Relaxed structures: CrTiCN

In CrTiCN, every Cr atom was replaced by V, Nb or Mo. Each began in the structure of CrTiCN, and the atoms and the lattice relaxed within its symmetry.

CrTiCN (Pm), spin-polarized, relaxed in r2SCAN (VASP):
{"group": "Pm", "cell": {"a": 5.131, "b": 3.02, "c": 5.171, "beta": 109.97}, "sites": [["C", "1a", 0.2465, 0, 0.748], ["C", "1b", 0.2464, 0.5, 0.2479], ["Cr", "1a", 0.0062, 0, 0.0012], ["Cr", "1b", 0.0061, 0.5, 0.5014], ["N", "1a", 0.7501, 0, 0.2499], ["N", "1b", 0.75, 0.5, 0.7499], ["Ti", "1a", 0.4973, 0, 0.5008], ["Ti", "1b", 0.4974, 0.5, 0.0009]]}

CrTiCN (started in Pm), spin-polarized, relaxed in PBEsol (CP2K):
{"group": "Cm", "cell": {"a": 5.077, "b": 2.995, "c": 5.053, "beta": 110.02}, "sites": [["C", "2a", 0.2455, 0.5, 0.2396], ["Cr", "2a", 0.0034, 0, 0.0091], ["N", "2a", 0.2515, 0, 0.7537], ["Ti", "2a", 0.4996, 0, 0.4976]]}

VTiCN (Cm), relaxed in r2SCAN (VASP):
{"group": "Cm", "cell": {"a": 5.14, "b": 2.968, "c": 5.165, "beta": 109.42}, "sites": [["C", "2a", 0.2475, 0.5, 0.2426], ["N", "2a", 0.2515, 0, 0.7542], ["Ti", "2a", 0.4987, 0, 0.4952], ["V", "2a", 0.0022, 0, 0.008]]}

VTiCN (Cm), relaxed in PBEsol (CP2K):
{"group": "Cm", "cell": {"a": 5.105, "b": 2.947, "c": 5.125, "beta": 109.43}, "sites": [["C", "2a", 0.2475, 0.5, 0.2426], ["N", "2a", 0.2516, 0, 0.7546], ["Ti", "2a", 0.4989, 0, 0.4961], ["V", "2a", 0.0019, 0, 0.0067]]}

NbTiCN (Cm), relaxed in r2SCAN (VASP):
{"group": "Cm", "cell": {"a": 5.338, "b": 3.085, "c": 5.378, "beta": 109.32}, "sites": [["C", "2a", 0.253, 0.5, 0.2593], ["N", "2a", 0.2476, 0, 0.7426], ["Nb", "2a", 0.0027, 0, 0.0079], ["Ti", "2a", 0.4967, 0, 0.4902]]}

NbTiCN (Cm), relaxed in PBEsol (CP2K):
{"group": "Cm", "cell": {"a": 5.304, "b": 3.066, "c": 5.336, "beta": 109.37}, "sites": [["C", "2a", 0.2467, 0, 0.74], ["N", "2a", 0.2528, 0.5, 0.2585], ["Nb", "2a", 0.4977, 0.5, 0.993], ["Ti", "2a", 0.0028, 0.5, 0.5085]]}

MoTiCN (Pm), relaxed in PBEsol (CP2K):
{"group": "Pm", "cell": {"a": 5.215, "b": 3.012, "c": 5.323, "beta": 109.44}, "sites": [["C", "1a", 0.2437, 0, 0.7279], ["C", "1b", 0.7525, 0.5, 0.758], ["Mo", "1a", 0.0211, 0, 0.9872], ["Mo", "1b", 0.4652, 0.5, 0.9867], ["N", "1a", 0.747, 0, 0.2527], ["N", "1b", 0.257, 0.5, 0.2702], ["Ti", "1a", 0.5097, 0, 0.5195], ["Ti", "1b", 0.0038, 0.5, 0.4978]]}

MoTiCN (Pm), held on the lattice of CrTiCN, relaxed in r2SCAN (VASP):
{"group": "Pm", "cell": {"a": 5.13, "b": 3.021, "c": 5.171, "beta": 109.97}, "sites": [["C", "1a", 0.2738, 0, 0.7565], ["C", "1b", 0.2428, 0.5, 0.2475], ["Mo", "1a", 0.0111, 0, 0.9786], ["Mo", "1b", 0.0126, 0.5, 0.5332], ["N", "1a", 0.7475, 0, 0.2528], ["N", "1b", 0.7278, 0.5, 0.7423], ["Ti", "1a", 0.4822, 0, 0.4908], ["Ti", "1b", 0.5021, 0.5, 0.9983]]}

MoTiCN (Pm), held on the lattice of CrTiCN, relaxed in PBEsol (CP2K):
{"group": "Pm", "cell": {"a": 5.053, "b": 2.994, "c": 5.077, "beta": 110.02}, "sites": [["C", "1a", 0.2724, 0, 0.7565], ["C", "1b", 0.2447, 0.5, 0.2483], ["Mo", "1a", 0.0087, 0, 0.9816], ["Mo", "1b", 0.0114, 0.5, 0.5268], ["N", "1a", 0.748, 0, 0.2512], ["N", "1b", 0.7279, 0.5, 0.7424], ["Ti", "1a", 0.4862, 0, 0.4933], ["Ti", "1b", 0.5008, 0.5, 0.9998]]}
